Relaxed structures: TiNb3Li4

In strained TiNb3Li4, one Li atom in 16 (site 1 of 2) was replaced by Mn or Cu. All runs used one cell of 32 atoms, in which the atoms and the lattice normal to the strained plane relaxed.

TiNb3Li4 (R-3m), under -1% of biaxial strain in the (111) plane, relaxed in PBEsol:
{"group": "R-3m", "cell": {"a": 8.666, "c": 5.398}, "sites": [["Li", "3b", 0, 0, 0.5], ["Li", "9d", 0, 0.5, 0.5], ["Nb", "9e", 0, 0.5, 0], ["Ti", "3a", 0, 0, 0]]}

Mn substituting for Li (site 1 of 2) in TiNb3Li4 (R-3m), under -1% of biaxial strain in the (111) plane, 1 in 16, relaxed in PBEsol:
{"group": "R-3m", "cell": {"a": 8.666, "c": 21.574}, "sites": [["Li", "3a", 0, 0, 0], ["Li", "6c", 0, 0, 0.2489], ["Li", "9d", 0, 0.5, 0.5], ["Li", "9e", 0, 0.5, 0], ["Li", "18h", 0.001, 0.5005, 0.7499], ["Mn", "3b", 0, 0, 0.5], ["Nb", "18h", 0.0024, 0.5012, 0.3748], ["Nb", "18h", 0.0092, 0.5046, 0.1255], ["Ti", "6c", 0, 0, 0.125], ["Ti", "6c", 0, 0, 0.3768]]}

Cu substituting for Li (site 1 of 2) in TiNb3Li4 (R-3m), under -1% of biaxial strain in the (111) plane, 1 in 16, relaxed in PBEsol:
{"group": "R-3m", "cell": {"a": 8.666, "c": 21.537}, "sites": [["Cu", "3b", 0, 0, 0.5], ["Li", "3a", 0, 0, 0], ["Li", "6c", 0, 0, 0.2512], ["Li", "9d", 0, 0.5, 0.5], ["Li", "9e", 0, 0.5, 0], ["Li", "18h", 0.002, 0.501, 0.2495], ["Nb", "18h", 0.0013, 0.5007, 0.6251], ["Nb", "18h", 0.0028, 0.5014, 0.8751], ["Ti", "6c", 0, 0, 0.1249], ["Ti", "6c", 0, 0, 0.3758]]}
